Relaxed structures: Cu3V2O8

In Cu3V2O8, one V atom in 4 was replaced by P or Re. All runs used one cell of 26 atoms, in which the atoms and the lattice relaxed.

P substituting for V in Cu3V2O8 (P-1), 1 in 4, spin-polarized, relaxed in r2SCAN:
26
Lattice="-3.0866 5.0272 -0.1165 -1.7392 -2.6894 6.018 5.2468 2.3731 5.999" pbc="T T T"
O -2.196 3.659 0.982
O 0.04 2.558 2.118
O -2.765 2.174 3.64
O 2.389 2.266 3.828
O 0.174 -0.104 3.908
Cu 0.488 5.695 3.917
Cu -1.574 0.663 3.955
V -2.397 3.58 4.627
P 2.662 3.58 4.646
O -0.73 3.734 4.935
O 0.683 6.189 5.724
O -1.359 1.274 5.757
Cu 0.224 2.329 5.886
Cu 5.188 2.381 6.044
O 1.832 3.4 5.976
O -0.268 -1.571 6.227
O 1.119 0.948 6.944
V 2.789 1.085 7.284
V -2.262 1.168 7.266
Cu 2.043 4.109 7.82
Cu 0.042 -0.892 8.022
O 0.229 4.768 7.999
O 3.178 2.545 8.184
O -1.87 2.613 8.181
O 0.438 2.08 9.865
O 2.411 1.028 11.02

P substituting for V in Cu3V2O8 (P-1), 1 in 4, spin-polarized, relaxed in PBEsol (doubtful):
26
Lattice="-3.0653 5.0071 -0.096 -1.7429 -2.6635 6.027 5.2169 2.3923 6.0149" pbc="T T T"
O -2.202 3.643 0.997
O 0.052 2.583 2.11
O -2.755 2.169 3.653
O 0.147 -0.107 3.941
O 2.348 2.253 3.852
Cu -1.564 0.68 3.962
Cu 0.456 5.659 3.954
V -2.388 3.556 4.672
P 2.649 3.566 4.674
O -0.715 3.744 4.962
O 0.677 6.186 5.741
O -1.369 1.314 5.752
Cu 0.215 2.341 5.916
O 1.834 3.379 6.026
Cu 5.155 2.381 6.055
O -0.283 -1.576 6.265
O 1.084 0.955 6.974
V 2.765 1.129 7.297
V -2.262 1.219 7.277
Cu 2.043 4.153 7.843
Cu 0.056 -0.822 8.02
O 0.238 4.795 8.025
O 3.164 2.578 8.213
O -1.849 2.656 8.207
O 0.421 2.108 9.912
O 2.408 1.049 11.037

Re substituting for V in Cu3V2O8 (P-1), 1 in 4, spin-polarized, relaxed in r2SCAN:
26
Lattice="-3.2214 5.0192 -0.0239 -1.8874 -2.6084 6.1669 5.3169 2.383 6.0782" pbc="T T T"
O -2.275 3.426 0.898
O 0.001 2.378 2.042
O 2.401 2.388 3.642
O -2.791 2.286 3.768
O 0.13 -0.011 4.095
Cu -1.579 0.797 4.085
Cu 0.029 5.394 4.214
V -2.529 3.636 4.832
Re 2.725 3.675 4.784
O -0.819 3.825 5.159
O 3.589 1.444 5.874
O -1.524 1.347 5.975
Cu 2.121 7.285 6.064
Cu 0.055 2.385 6.197
O 1.693 3.481 6.227
O -3.497 3.361 6.262
O 1.032 0.991 7.18
V -2.482 1.116 7.443
V 2.73 1.179 7.428
Cu -0.039 -0.867 8.025
Cu 1.972 4.233 8.063
O 0.125 4.84 8.126
O 3.042 2.555 8.447
O -2.269 2.472 8.531
O 0.29 2.522 10.209
O 2.562 1.188 11.248

Re substituting for V in Cu3V2O8 (P-1), 1 in 4, spin-polarized, relaxed in PBEsol (doubtful):
26
Lattice="-3.2091 4.9682 0.0135 -1.8982 -2.5474 6.17 5.3034 2.4084 6.1021" pbc="T T T"
O -2.292 3.398 0.94
O 0.026 2.404 2.061
O 2.434 2.377 3.645
O -2.804 2.252 3.808
O 0.104 -0.024 4.121
Cu -1.601 0.767 4.121
Cu 0.029 5.353 4.264
Re 2.726 3.632 4.835
V -2.516 3.583 4.887
O -0.788 3.818 5.193
O 3.567 1.514 5.868
O -1.528 1.411 5.992
Cu 2.115 7.279 6.13
Cu 0.058 2.398 6.214
O -3.487 3.334 6.334
O 1.678 3.459 6.287
O 0.989 0.999 7.184
V 2.703 1.236 7.44
V -2.498 1.188 7.477
Cu 0.006 -0.72 7.99
Cu 1.996 4.32 8.088
O 0.122 4.842 8.142
O 3.011 2.576 8.494
O -2.298 2.524 8.591
O 0.24 2.535 10.27
O 2.553 1.286 11.307
